Relaxed structures: PbSe

One point defect at a time was put into PbSe: Se vacancy; Pb-on-Se antisite. The perfect cell has 32 atoms. Its lattice was held, and the atoms relaxed.

A neutral Pb-on-Se antisite in PbSe (Fm-3m), 32-atom cell, relaxed in PBE (GPAW):
{"group": "Im-3m", "cell": {"a": 12.416}, "sites": [["Pb", "2a", 0, 0, 0], ["Pb", "8c", 0.25, 0.25, 0.25], ["Pb", "12d", 0, 0.25, 0.5], ["Pb", "12e", 0, 0, 0.2574], ["Se", "6b", 0, 0, 0.5], ["Se", "24h", 0, 0.251, 0.251]]}
